Relaxed structures from a DFT study of interstitial Al in SiO2 (P3221)

They can include metastable forms and reference structures, such as a clean host or a free molecule. Learned potentials proposed many of the starting structures, and made any amorphous part.

A periodic cell (AlO108Si54, charge -1), relaxed in r2SCAN:
163
Lattice="7.3794 -4.2605 -10.8317 0 8.521 -10.8317 7.3794 4.2605 10.8317" pbc="T T T"
O 8.826 5.13 -16.813
Si 6.212 2.19 -16.225
Si 8.809 6.47 -15.97
O 7.655 2.572 -15.632
O 7.792 6.22 -14.739
Si 8.734 2.072 -14.55
Si 6.24 6.326 -14.348
Si 11.277 6.267 -14.326
O 8.209 0.645 -14.003
O 5.735 4.913 -13.771
O 10.7 4.88 -13.747
O 8.798 3.118 -13.312
O 6.139 7.477 -13.207
O 11.371 7.337 -13.125
Si 7.365 0.077 -12.759
Si 4.853 4.233 -12.605
Si 9.709 4.258 -12.634
O 6.463 1.243 -12.104
O 3.876 5.345 -11.969
O 8.754 5.39 -11.998
O 8.48 -0.525 -11.749
O 5.845 3.668 -11.464
O 3.263 7.839 -11.468
O 8.122 7.876 -11.47
O 10.61 3.646 -11.44
O 13.21 7.983 -11.379
Si 6.287 2.238 -10.835
Si 3.782 6.462 -10.804
Si 8.679 6.504 -10.831
O 5.232 6.741 -10.154
O 10.141 6.737 -10.202
O 7.484 -2.258 -10.073
O 7.686 2.418 -10.062
O 5.132 1.832 -9.787
Si 6.328 -0.89 -9.697
O 2.775 5.909 -9.676
O 7.695 5.993 -9.657
O 12.607 6.01 -9.697
O 10.185 1.757 -9.644
Si 3.711 2.011 -9.073
Si 1.341 6.129 -8.965
Si 6.235 6.202 -9.008
Si 11.154 6.254 -9.038
Si 8.755 1.981 -8.941
Al 7.457 -3.136 -8.421
O 5.715 4.789 -8.435
O 10.669 4.862 -8.374
O 3.299 9.069 -8.408
O 8.03 9.111 -8.402
O 13.321 8.813 -8.32
O 8.409 0.605 -8.186
O 6.698 -1.357 -7.952
O 3.8 3.083 -7.871
O 11.171 7.373 -7.879
O 8.798 3.138 -7.819
O 6.311 7.258 -7.787
O 1.469 7.055 -7.673
Si 2.091 8.584 -7.329
Si 4.791 4.196 -7.247
Si 9.751 4.268 -7.185
Si 12.215 8.444 -7.249
Si 7.196 8.459 -7.184
Si 7.431 -0.13 -7.137
O 11.347 9.697 -6.686
O 6.362 0.938 -6.555
O 3.919 5.339 -6.561
O 13.718 5.346 -6.572
O 11.251 1.118 -6.53
O 8.825 5.412 -6.534
O 6.264 9.594 -6.526
O 3.325 7.93 -6.282
O 5.772 3.495 -6.17
O 3.371 -0.617 -6.088
O 0.844 3.583 -6.104
O 8.218 7.912 -6.05
O 10.68 3.629 -6.023
O 8.3 -0.747 -5.95
O 12.911 7.793 -5.935
Si 3.801 6.617 -5.558
Si 3.884 -2.026 -5.478
Si 6.295 2.148 -5.473
Si 1.366 2.22 -5.427
Si 11.19 2.243 -5.373
Si 8.736 6.538 -5.378
O 5.265 6.823 -4.863
O 5.335 -1.794 -4.798
O 2.831 2.445 -4.791
O 7.758 2.413 -4.848
O 12.646 2.484 -4.726
O 10.185 6.756 -4.705
O 10.278 -1.652 -4.603
O 2.809 6.141 -4.355
O 5.308 1.734 -4.265
O 10.231 10.245 -4.33
O 10.19 1.748 -4.2
O 12.633 5.859 -4.216
O 7.7 6.058 -4.233
O 5.347 10.286 -4.154
Si 6.211 6.331 -3.661
Si 8.776 10.486 -3.674
Si 3.849 1.971 -3.629
Si 8.702 1.96 -3.615
Si 13.676 2.006 -3.579
Si 11.197 6.199 -3.568
O 3.384 0.567 -2.983
O 8.15 0.594 -2.958
O 5.677 4.954 -3.005
O 8.234 9.129 -2.985
O 13.176 0.627 -2.916
O 10.607 4.843 -2.922
O 3.895 3.103 -2.474
O 8.697 3.107 -2.475
O 6.258 7.47 -2.506
O 8.851 11.619 -2.523
O 13.774 3.142 -2.429
O 11.335 7.311 -2.403
Si 2.413 -0.046 -1.847
Si 7.194 0.028 -1.777
Si 9.624 4.238 -1.792
Si 4.771 4.303 -1.84
Si 7.234 8.567 -1.837
Si 12.263 0.027 -1.722
O 1.5 1.143 -1.261
O 11.288 1.174 -1.161
O 3.811 5.424 -1.188
O 8.687 5.396 -1.179
O 6.37 9.76 -1.182
O 6.348 1.238 -1.142
O 5.705 3.721 -0.656
O 8.095 7.887 -0.654
O 10.5 3.598 -0.598
Si 1.405 2.335 -0.189
Si 11.045 2.217 0.049
Si 6.209 2.348 0.021
Si 3.771 6.52 0.001
Si 8.615 6.509 -0.009
Si 6.29 10.819 0.049
O 5.235 6.745 0.637
O 10.062 6.778 0.631
O 2.738 2.507 0.678
O 7.621 2.623 0.737
O 7.735 11.017 0.732
O 12.354 2.472 0.91
O 9.969 1.581 1.06
O 5.194 1.807 1.141
O 7.652 5.979 1.175
Si 3.743 1.953 1.832
Si 8.615 1.959 1.823
Si 6.195 6.206 1.822
O 8.106 8.967 2.343
O 5.659 4.813 2.431
O 10.613 4.863 2.394
O 8.843 3.023 3.017
O 3.803 3.07 3.015
O 6.254 7.28 3.032
Si 4.757 4.207 3.634
Si 9.754 4.214 3.603
Si 7.232 8.44 3.596
O 8.798 5.327 4.274
O 5.728 3.594 4.776
Si 6.27 2.225 5.434
O 7.766 2.462 5.996
O 7.744 6.021 6.586

A periodic cell (AlO48Si24, charge -1), relaxed in r2SCAN:
73
Lattice="-4.9196 -8.521 0 -9.8392 0 0 0 0 -10.8317" pbc="T T T"
Si -8.731 -6.311 -10.766
Si -10.852 -2.036 -10.756
Si -6.114 -1.893 -10.757
O -4.584 -1.796 -10.252
O -4.781 -6.848 -10.014
O -7.322 -6.055 -10
O -9.518 -1.49 -10.01
O -12.192 -5.863 -9.93
O -9.785 -6.957 -9.718
O -2.118 -2.522 -9.643
O -7.06 -2.241 -9.499
Si -6.087 -6.609 -9.099
Si -3.601 -2.277 -9.058
Si -11.115 -6.515 -8.911
Si -8.542 -2.058 -8.863
O -6.386 -8.09 -8.501
O -4.178 -3.599 -8.355
O -9.002 -3.51 -8.305
O -11.699 -7.8 -8.156
O -5.853 -5.518 -7.934
O -3.545 -1.102 -7.944
O -10.767 -5.37 -7.845
O -8.64 -1.018 -7.659
Si -2.49 -0.045 -7.348
Si -9.86 -4.253 -7.16
Si -5.032 -4.34 -7.187
Si -12.65 -8.375 -6.956
O -8.133 -7.2 -6.922
O -6.095 -3.289 -6.522
O -13.67 -7.299 -6.367
O -10.849 -3.201 -6.429
O -8.895 -4.909 -6.042
O -4.043 -4.846 -6.04
O -6.814 -0.775 -5.977
O -1.785 -0.715 -6.043
Si -8.25 -6.317 -5.578
Si -6.263 -2.144 -5.394
O -11.635 -6.815 -5.307
Si -1.212 -2.041 -5.344
Si -13.223 -6.119 -5.14
O -6.854 -6.026 -4.841
O -4.791 -1.79 -4.791
O -9.125 -7.267 -4.6
O -9.701 -1.75 -4.546
O -7.241 -2.64 -4.184
O -2.326 -2.631 -4.244
Si -10.584 -6.823 -4.068
O -4.487 -6.767 -4.035
Si -5.977 -6.507 -3.563
Si -3.794 -2.168 -3.613
O -10.431 -5.324 -3.549
Al -12.056 -4.62 -3.46
Si -8.588 -2.126 -3.427
O -11.061 -7.874 -2.919
O -6.572 -7.864 -2.916
O -4.326 -3.509 -2.887
O -8.3 -0.79 -2.581
O -3.592 -1.028 -2.527
O -6.104 -5.353 -2.408
O -9.156 -3.226 -2.42
Si -12.196 -8.302 -1.864
Si -7.517 -8.51 -1.787
O -11.717 -4.052 -1.83
Si -5.254 -4.176 -1.723
O -13.017 -7.031 -1.298
Si -10.218 -3.779 -1.3
O -8.444 -7.398 -1.095
O -6.211 -3.057 -1.062
O -1.674 -0.769 -0.723
O -4.281 -4.748 -0.577
O -6.568 -0.506 -0.6
O -9.385 -4.976 -0.544
Si -3.626 -6.123 -0.041

A periodic cell (AlO48Si24, charge -1), relaxed in r2SCAN:
73
Lattice="-4.9196 -8.521 0 -9.8392 0 0 0 0 -10.8317" pbc="T T T"
Si -8.509 -6.344 -10.778
Si -6.023 -1.931 -10.821
Si -3.925 -6.149 -10.576
O -12.147 -6.254 -10.243
O -9.429 -1.72 -10.14
O -4.63 -1.629 -10.079
O -7.107 -5.99 -10.04
O -2.136 -2.356 -9.793
O -9.611 -6.772 -9.677
O -7.01 -2.583 -9.711
Si -11.097 -6.589 -9.069
O -4.569 -6.114 -9.068
Si -8.439 -2.328 -9.021
Si -3.542 -2.164 -9.015
Si -6.148 -6.23 -8.762
O -9.105 -3.711 -8.542
O -4.01 -3.567 -8.363
O -11.506 -7.95 -8.298
O -6.465 -7.706 -8.21
O -11.037 -5.398 -7.962
O -3.372 -1.048 -7.855
O -8.303 -1.315 -7.766
O -6.285 -5.028 -7.685
Si -10.035 -4.291 -7.353
Si -4.989 -4.156 -7.197
Si -7.385 -8.456 -7.118
Si -7.491 -0.068 -7.12
O -10.911 -3.115 -6.68
O -5.634 -2.842 -6.557
O -13.439 -7.509 -6.526
O -8.299 -7.349 -6.416
O -9.042 -4.855 -6.243
O -4.141 -4.987 -6.106
O -1.481 -0.637 -6.061
O -6.551 -0.553 -5.894
Si -10.874 -2.054 -5.458
Si -3.805 -6.391 -5.368
Si -8.511 -6.115 -5.386
Si -5.895 -1.905 -5.294
O -9.394 -1.925 -4.818
O -7.187 -5.591 -4.642
O -12.288 -6.208 -4.525
O -4.511 -1.597 -4.533
O -4.981 -6.883 -4.4
O -9.718 -6.535 -4.432
O -6.929 -2.689 -4.332
O -2.054 -2.533 -4.31
Si -8.393 -2.524 -3.689
O -7.449 -7.739 -3.564
Si -11.052 -6.617 -3.581
Si -6.315 -6.499 -3.54
Si -3.42 -2.221 -3.503
O -9.055 -3.86 -3.075
O -11.141 -8.148 -3.027
O -3.969 -3.633 -2.95
O -8.18 -1.51 -2.464
O -10.953 -5.539 -2.362
O -5.904 -5.296 -2.443
O -3.125 -1.26 -2.251
Si -7.297 -8.312 -2.009
O -13.369 -7.573 -1.99
Si -7.354 -0.189 -2.008
Si -9.947 -4.397 -1.83
Si -4.951 -4.173 -1.787
Al -5.095 -7.57 -1.242
O -5.856 -2.949 -1.229
O -10.759 -3.176 -1.145
O -8.349 -7.543 -0.997
O -1.217 -0.56 -0.782
O -8.963 -4.991 -0.699
O -6.653 -0.565 -0.585
O -4.08 -4.69 -0.518
Si -10.839 -2.003 -0.043

A periodic cell (AlO48Si24, charge +2, atomic moments summing to 0.5 μB), relaxed in r2SCAN:
73
Lattice="-4.9196 -8.521 0 -9.8392 0 0 0 0 -10.8317" pbc="T T T"
Si -8.588 -6.172 -10.809
Si -13.45 -6.292 -10.689
Si -1.31 -1.928 -10.742
O -4.726 -1.961 -10.347
O -7.109 -5.888 -10.222
O -9.656 -1.765 -10.166
O -12.034 -6.108 -9.973
O -7.223 -2.651 -9.839
O -4.709 -6.853 -9.669
O -9.535 -6.781 -9.661
O -2.284 -2.457 -9.575
Si -6.173 -6.547 -9.064
Si -8.621 -2.348 -9.071
Si -3.793 -2.286 -9.041
Si -10.951 -6.651 -8.898
O -6.82 -7.932 -8.562
O -9.14 -3.733 -8.436
O -4.316 -3.641 -8.353
O -11.374 -8.096 -8.303
O -8.417 -1.266 -7.894
O -3.823 -1.097 -7.94
O -6.064 -5.528 -7.815
O -10.852 -5.588 -7.694
Si -2.774 -0.014 -7.351
Si -5.148 -4.369 -7.181
Si -9.972 -4.339 -7.19
Si -7.495 -0.146 -7.2
O -13.308 -7.445 -6.651
O -8.503 -7.367 -6.588
O -10.97 -3.222 -6.589
O -6.124 -3.319 -6.417
O -1.762 -0.681 -6.276
O -4.121 -4.957 -6.081
O -8.937 -4.819 -6.029
O -6.744 -0.804 -5.903
Si -1.208 -1.999 -5.563
Si -13.336 -6.322 -5.499
Si -8.447 -6.244 -5.439
Si -6.146 -2.166 -5.312
O -11.881 -6.044 -4.869
O -9.556 -1.731 -4.947
O -6.935 -6.074 -4.835
O -4.723 -1.961 -4.625
O -4.449 -6.882 -4.296
O -2.12 -2.366 -4.285
O -9.406 -6.668 -4.209
O -7.186 -2.671 -4.042
Si -5.898 -6.594 -3.709
Si -10.897 -6.437 -3.652
Si -8.693 -2.005 -3.658
Si -3.532 -2.164 -3.561
O -11.38 -7.788 -2.923
O -6.453 -7.805 -2.839
O -5.731 -5.228 -2.717
Al -7.34 -4.158 -2.699
O -3.791 -3.521 -2.715
O -9.087 -3.306 -2.699
O -8.562 -0.778 -2.678
O -10.937 -5.236 -2.557
O -3.547 -0.931 -2.541
Si -12.43 -8.376 -1.867
Si -7.539 -8.382 -1.776
Si -4.8 -4.244 -1.744
Si -10.17 -4.14 -1.696
O -6.126 -3.261 -1.373
O -8.486 -7.21 -1.211
O -13.305 -7.246 -1.148
O -11.157 -3.046 -1.1
O -6.71 -0.756 -0.795
O -9.188 -4.771 -0.577
O -1.815 -0.542 -0.556
O -4.138 -4.864 -0.456
Si -6.206 -2.103 -0.107

A periodic cell (AlO48Si24, charge +2, atomic moments summing to 0.4 μB), relaxed in r2SCAN:
73
Lattice="-4.9196 -8.521 0 -9.8392 0 0 0 0 -10.8317" pbc="T T T"
Si -8.387 -6.355 -10.8
Si -11.122 -2.251 -10.752
Si -13.241 -6.2 -10.718
O -9.633 -1.535 -10.385
O -6.898 -6.104 -10.251
O -4.555 -1.849 -10.17
O -11.795 -5.889 -10.139
O -7.153 -2.244 -9.826
O -9.379 -6.667 -9.568
O -4.443 -6.659 -9.575
O -2.166 -2.433 -9.462
Si -8.567 -2.026 -9.127
Si -5.961 -6.484 -8.993
Si -10.832 -6.403 -8.928
Si -3.666 -2.175 -8.868
O -9.169 -3.385 -8.535
O -6.45 -7.892 -8.368
O -11.433 -7.767 -8.322
O -4.203 -3.49 -8.137
O -8.543 -0.867 -8.034
O -6.045 -5.321 -7.888
O -3.61 -0.928 -7.87
O -10.823 -5.259 -7.797
Si -12.499 -8.341 -7.253
Si -7.525 -8.358 -7.238
Si -9.94 -4.034 -7.243
Si -5.244 -4.168 -7.097
O -8.401 -7.102 -6.751
O -13.434 -7.18 -6.647
O -10.871 -2.903 -6.581
O -6.303 -3.087 -6.516
O -8.924 -4.6 -6.114
O -6.797 -0.552 -6.049
O -1.819 -0.473 -5.978
O -4.401 -4.794 -5.878
Si -8.518 -6.056 -5.532
Si -3.75 -6.18 -5.388
Si -6.285 -1.925 -5.387
Si -1.278 -1.863 -5.375
O -12.14 -5.854 -4.761
O -4.783 -1.775 -4.834
O -7.116 -5.942 -4.747
O -9.728 -1.552 -4.594
O -9.623 -6.616 -4.489
O -4.689 -6.874 -4.255
O -2.307 -2.503 -4.307
O -7.233 -2.268 -4.096
Si -11.033 -6.427 -3.761
Si -3.789 -2.34 -3.702
Si -6.156 -6.595 -3.635
Si -8.71 -2.11 -3.502
O -11.558 -7.856 -3.168
O -6.764 -7.997 -3.055
O -4.288 -3.73 -3.062
O -9.229 -3.444 -2.804
O -10.874 -5.494 -2.458
O -3.752 -1.249 -2.491
O -6.023 -5.591 -2.379
O -8.601 -0.942 -2.244
Si -2.761 -0.151 -1.912
Si -7.238 -0.008 -1.878
Si -5.057 -4.43 -1.83
Si -9.952 -4.407 -1.733
O -8.43 -7.628 -0.977
O -5.962 -3.385 -1.012
O -1.633 -1.006 -0.97
O -6.206 -0.802 -0.997
Al -9.781 -0.089 -0.899
O -13.061 -7.603 -0.829
O -8.835 -5.049 -0.787
O -3.935 -5.031 -0.821
O -10.949 -3.543 -0.798
Si -5.958 -2.099 -0.064

A periodic cell (AlO48Si24, charge +3), relaxed in HSE06:
73
Lattice="-4.9196 -8.521 0 -9.8392 0 0 0 0 -10.8317" pbc="T T T"
Si -8.562 -6.29 -10.82
Si -13.395 -6.187 -10.826
Si -11.08 -2.163 -10.821
O -7.116 -6.007 -10.151
O -9.602 -1.577 -10.181
O -12.027 -6.012 -10.097
O -4.636 -1.793 -10.145
O -4.767 -6.95 -9.871
O -7.155 -2.483 -9.755
O -9.567 -6.785 -9.673
O -2.209 -2.489 -9.643
Si -6.184 -6.505 -8.958
Si -8.516 -2.258 -8.973
Si -10.976 -6.549 -8.949
Si -3.671 -2.258 -8.949
O -9.182 -3.614 -8.494
O -6.58 -7.957 -8.417
O -11.548 -7.934 -8.39
O -4.125 -3.662 -8.336
O -5.918 -5.417 -7.857
O -8.483 -1.122 -7.864
O -10.912 -5.431 -7.807
O -3.563 -1.128 -7.825
Si -12.45 -8.514 -7.177
Si -9.997 -4.247 -7.215
Si -2.609 -0.002 -7.19
Si -5.048 -4.242 -7.144
O -13.411 -7.362 -6.604
O -8.418 -7.311 -6.637
O -10.91 -3.088 -6.593
O -6.01 -3.107 -6.542
O -8.981 -4.82 -6.104
O -4.148 -4.87 -5.984
O -6.604 -0.613 -6.027
O -1.673 -0.6 -6.036
Si -8.49 -6.213 -5.452
Si -13.444 -6.269 -5.411
Si -10.981 -1.989 -5.414
Si -6.06 -1.982 -5.375
O -11.958 -6.028 -4.846
O -7.029 -6.013 -4.8
O -9.526 -1.731 -4.768
O -4.605 -1.722 -4.726
O -9.488 -6.721 -4.281
O -2.131 -2.516 -4.253
O -4.561 -6.784 -4.211
O -7.052 -2.451 -4.185
Si -10.962 -6.495 -3.689
Si -6.042 -6.524 -3.646
Si -8.54 -2.262 -3.622
Si -3.586 -2.299 -3.622
O -11.524 -7.865 -3.013
O -6.557 -7.917 -2.973
O -4.136 -3.682 -3.007
O -9.064 -3.638 -2.982
O -10.947 -5.43 -2.473
O -5.995 -5.47 -2.417
O -3.443 -1.26 -2.358
O -8.495 -1.154 -2.392
Si -9.964 -4.329 -1.859
Si -5.082 -4.277 -1.863
Si -7.408 -0.09 -1.888
Si -2.608 -0.006 -1.872
O -5.988 -3.158 -1.162
O -8.409 -7.471 -1.084
O -10.91 -3.208 -1.135
O -13.416 -7.59 -0.99
O -9.047 -4.938 -0.69
O -4.106 -4.907 -0.698
O -6.511 -0.641 -0.694
O -1.464 -0.605 -0.674
Al -14.684 -8.448 -0.044
Si -6.05 -2.038 -0.016

A periodic cell (AlO48Si24, charge +2, net moment 1 μB), relaxed in HSE06:
73
Lattice="-4.9196 -8.521 0 -9.8392 0 0 0 0 -10.8317" pbc="T T T"
Si -6.118 -2.23 -10.727
O -9.564 -1.825 -10.373
O -11.861 -6.112 -10.272
O -6.926 -6.121 -10.265
O -4.714 -2.008 -10.016
O -4.441 -6.886 -9.721
O -2.12 -2.411 -9.686
O -9.381 -6.68 -9.605
O -7.185 -2.715 -9.473
Si -5.878 -6.571 -9.132
Si -8.667 -2.005 -9.096
Si -10.862 -6.42 -9.049
Si -3.515 -2.151 -8.954
O -11.301 -7.722 -8.223
O -6.392 -7.739 -8.19
O -5.69 -5.164 -8.198
O -8.491 -0.71 -8.226
Al -7.329 -4.161 -8.121
O -10.89 -5.143 -8.05
O -3.759 -3.439 -8.011
O -9.017 -3.244 -8.042
O -3.504 -0.858 -8.02
Si -12.414 -8.375 -7.285
Si -7.514 -8.35 -7.191
Si -4.793 -4.242 -7.145
Si -10.138 -4.111 -7.108
O -6.15 -3.316 -6.767
O -13.332 -7.295 -6.552
O -8.475 -7.194 -6.636
O -11.132 -3.025 -6.521
O -6.773 -0.821 -6.224
O -9.224 -4.792 -5.974
O -1.832 -0.544 -5.968
O -4.19 -4.929 -5.867
Si -6.262 -2.148 -5.514
Si -8.625 -6.191 -5.385
Si -3.669 -6.352 -5.262
Si -1.341 -1.929 -5.319
O -4.794 -1.987 -4.907
O -7.172 -5.904 -4.747
O -9.706 -1.758 -4.707
O -12.109 -6.153 -4.523
O -7.288 -2.7 -4.432
O -4.782 -6.919 -4.271
O -9.604 -6.836 -4.292
O -2.342 -2.483 -4.194
Si -6.22 -6.59 -3.626
Si -8.668 -2.384 -3.644
Si -3.835 -2.321 -3.626
Si -10.994 -6.708 -3.493
O -6.858 -7.975 -3.126
O -9.196 -3.77 -3.029
O -4.338 -3.691 -2.958
O -11.389 -8.161 -2.905
O -8.416 -1.334 -2.451
O -3.843 -1.157 -2.505
O -6.051 -5.587 -2.374
O -10.861 -5.662 -2.281
Si -2.782 -0.089 -1.916
Si -9.983 -4.415 -1.779
Si -5.117 -4.433 -1.763
Si -7.481 -0.215 -1.783
O -13.285 -7.522 -1.216
O -8.507 -7.465 -1.122
O -10.989 -3.333 -1.139
O -6.082 -3.395 -0.976
O -1.75 -0.776 -0.879
O -4.055 -5.016 -0.7
O -8.919 -4.897 -0.652
O -6.713 -0.879 -0.503
Si -13.306 -6.379 -0.09
Si -1.218 -2.088 -0.145
Si -8.438 -6.301 -0.022

A periodic cell (AlO48Si24, charge +1), relaxed in HSE06:
73
Lattice="-4.9196 -8.521 0 -9.8392 0 0 0 0 -10.8317" pbc="T T T"
O -7.098 -6.057 -10.315
O -11.929 -6.177 -10.16
O -9.559 -1.913 -10.16
O -4.517 -1.746 -10.203
O -2.112 -2.593 -9.664
O -7.02 -2.296 -9.705
Si -8.415 -0.87 -9.656
O -9.478 -6.792 -9.588
O -4.618 -6.541 -9.649
Si -6.104 -6.348 -9.105
Si -10.932 -6.542 -8.953
Si -3.502 -2.165 -9.022
O -11.351 -7.9 -8.179
O -6.477 -7.635 -8.23
O -4.039 -3.461 -8.221
O -6.134 -4.995 -8.146
O -8.798 -3.966 -8.135
Al -7.472 -2.95 -8.12
O -3.407 -0.963 -7.968
O -10.973 -5.373 -7.849
O -8.188 -1.289 -7.808
Si -5.051 -4.187 -7.254
Si -7.448 -8.393 -7.185
Si -12.371 -8.502 -7.102
Si -9.983 -4.324 -7.134
O -10.865 -3.055 -6.662
O -6.172 -3.012 -6.731
O -13.443 -7.425 -6.596
O -8.447 -7.331 -6.515
O -4.357 -4.966 -6.07
O -1.626 -0.58 -6.051
O -6.608 -0.58 -5.869
O -9.276 -4.93 -5.806
Si -10.957 -1.991 -5.458
Si -3.712 -6.317 -5.418
Si -8.616 -6.298 -5.288
Si -6.115 -2 -5.337
O -4.599 -1.958 -4.871
O -12.086 -6.02 -4.831
O -9.507 -1.788 -4.776
O -7.17 -6.007 -4.639
O -4.7 -6.837 -4.272
O -2.131 -2.533 -4.322
O -9.629 -6.919 -4.204
O -7.096 -2.611 -4.241
Si -11.1 -6.563 -3.658
Si -3.578 -2.352 -3.658
Si -6.118 -6.57 -3.55
Si -8.568 -2.346 -3.59
O -11.687 -7.945 -3.09
O -9.097 -3.734 -2.989
O -4.102 -3.732 -3.029
O -6.637 -7.956 -2.93
O -11.024 -5.454 -2.497
O -3.57 -1.223 -2.51
O -5.936 -5.486 -2.376
O -8.477 -1.259 -2.401
Si -10.054 -4.349 -1.842
Si -4.956 -4.348 -1.807
Si -7.548 -0.063 -1.849
Si -2.658 -0.093 -1.799
O -10.956 -3.183 -1.205
O -13.386 -7.458 -1.148
O -8.548 -7.516 -1.134
O -5.883 -3.227 -1.107
O -6.446 -0.682 -0.829
O -9.149 -5.002 -0.689
O -3.932 -4.923 -0.71
O -1.721 -0.716 -0.639
Si -5.929 -2.005 -0.078
Si -13.377 -6.314 0
Si -8.59 -6.347 -0.026
Si -10.993 -2.096 -0.024

A periodic cell (AlO48Si24, net moment 1 μB), relaxed in HSE06:
73
Lattice="-4.9196 -8.521 0 -9.8392 0 0 0 0 -10.8317" pbc="T T T"
Si -13.427 -6.217 -10.816
Si -8.57 -6.248 -10.824
Si -1.367 -2.124 -10.796
O -7.133 -5.938 -10.165
O -7.477 -2.249 -10.17
O -12.005 -6.059 -10.095
O -4.884 -1.736 -9.989
O -9.925 -1.911 -9.877
O -2.494 -2.699 -9.82
Si -8.652 -0.884 -9.807
O -9.544 -6.77 -9.657
O -4.685 -6.605 -9.704
Si -10.968 -6.526 -8.958
Si -6.13 -6.486 -9.031
Si -3.776 -2.302 -8.963
O -6.599 -7.916 -8.459
Al -7.504 -2.979 -8.497
O -11.38 -7.927 -8.278
O -8.833 -4.003 -8.25
O -4.221 -3.648 -8.217
O -8.209 -1.287 -8.023
O -3.501 -1.167 -7.857
O -6.077 -5.479 -7.77
O -10.937 -5.432 -7.783
Si -7.43 -0.089 -7.201
Si -2.546 -0.026 -7.25
Si -9.901 -4.371 -7.143
Si -5.144 -4.343 -7.106
O -13.371 -7.532 -6.581
O -8.377 -7.418 -6.555
O -10.764 -3.123 -6.586
O -6.092 -3.322 -6.277
O -1.55 -0.632 -6.137
O -4.15 -5.016 -6.041
O -6.57 -0.749 -6.021
O -9.115 -4.985 -5.863
Si -10.872 -1.995 -5.452
Si -13.411 -6.381 -5.437
Si -8.486 -6.362 -5.341
Si -6.051 -2.065 -5.259
O -11.927 -6.063 -4.897
O -4.545 -1.807 -4.781
O -9.437 -1.718 -4.761
O -7.034 -6.108 -4.695
O -2.056 -2.455 -4.29
O -9.494 -6.929 -4.214
O -4.545 -6.866 -4.244
O -7.018 -2.421 -4.029
Si -10.971 -6.555 -3.692
Si -5.974 -6.557 -3.566
Si -3.505 -2.248 -3.633
Si -8.531 -2.207 -3.516
O -11.632 -7.905 -3.138
O -3.974 -3.636 -2.974
O -9.081 -3.597 -2.935
O -6.481 -7.896 -2.838
O -10.907 -5.427 -2.54
O -5.855 -5.379 -2.474
O -3.504 -1.099 -2.507
O -8.524 -1.101 -2.333
Si -12.45 -8.433 -1.863
Si -7.517 -8.514 -1.774
Si -10.031 -4.277 -1.827
Si -4.93 -4.237 -1.827
O -13.314 -7.225 -1.245
O -10.994 -3.167 -1.176
O -5.883 -3.081 -1.233
O -8.453 -7.37 -1.144
O -6.381 -0.495 -0.882
O -9.115 -4.9 -0.664
O -4.035 -4.804 -0.623
O -1.783 -0.693 -0.582
Si -6.102 -1.906 -0.173

A periodic cell (AlO48Si24, charge -1), relaxed in HSE06:
73
Lattice="-4.9196 -8.521 0 -9.8392 0 0 0 0 -10.8317" pbc="T T T"
Si -8.918 -6.338 -10.73
Si -10.871 -2.057 -10.748
Si -5.785 -2.119 -10.55
O -5.982 -0.556 -10.433
O -7.327 -6.33 -10.309
O -9.362 -1.773 -10.251
O -12.15 -5.937 -10.112
O -4.318 -2.441 -9.995
O -4.766 -6.765 -9.751
O -6.954 -2.795 -9.686
O -1.851 -2.566 -9.441
O -9.67 -6.316 -9.265
Si -6.229 -6.463 -9.15
Si -8.364 -2.325 -9.1
Si -11.205 -6.2 -8.82
Si -3.316 -2.476 -8.766
O -8.941 -3.708 -8.523
O -6.115 -5.088 -8.298
O -6.553 -7.729 -8.204
O -11.714 -7.493 -8.046
O -8.205 -1.185 -7.967
O -3.792 -3.755 -7.899
O -11.176 -4.97 -7.771
O -3.387 -1.152 -7.838
Si -9.914 -4.082 -7.311
Si -5.157 -4.33 -7.247
Si -7.502 -8.46 -7.138
Si -7.52 -0.022 -7.096
O -10.425 -2.659 -6.794
O -8.541 -7.386 -6.549
O -5.944 -3.119 -6.54
O -13.545 -7.766 -6.218
O -9.06 -4.824 -6.16
O -4.81 -5.399 -6.126
O -6.42 -0.629 -6.088
O -1.699 -0.501 -5.91
Si -8.72 -6.226 -5.451
Si -10.9 -1.917 -5.46
Si -6.001 -2.003 -5.374
Si -3.972 -6.473 -5.295
O -12.449 -5.663 -4.904
O -2.21 -2.932 -4.908
O -4.569 -1.781 -4.651
O -7.396 -6.057 -4.569
O -9.959 -6.639 -4.527
O -9.617 -1.641 -4.536
O -7.111 -2.45 -4.297
O -4.937 -6.888 -4.062
Si -11.364 -6.256 -3.863
Si -3.29 -2.365 -3.843
O -12.143 -7.613 -3.495
Si -8.493 -2.176 -3.505
Si -6.309 -6.333 -3.413
O -2.27 -1.295 -3.171
O -9.057 -3.574 -2.924
O -3.817 -3.487 -2.827
O -6.001 -4.938 -2.678
O -11.03 -5.294 -2.598
O -6.912 -7.363 -2.336
O -8.24 -1.129 -2.313
Si -12.339 -8.249 -1.998
Si -2.504 -0.314 -1.908
Si -10.026 -4.261 -1.834
Si -4.977 -4.028 -1.839
O -4.059 -0.513 -1.712
O -13.442 -7.345 -1.179
O -5.819 -2.818 -1.191
O -10.943 -3.18 -1.073
Al -10.202 -8.138 -0.898
O -9.096 -4.93 -0.716
O -4.26 -4.879 -0.679
O -1.656 -0.729 -0.583
Si -3.722 -6.246 -0.025
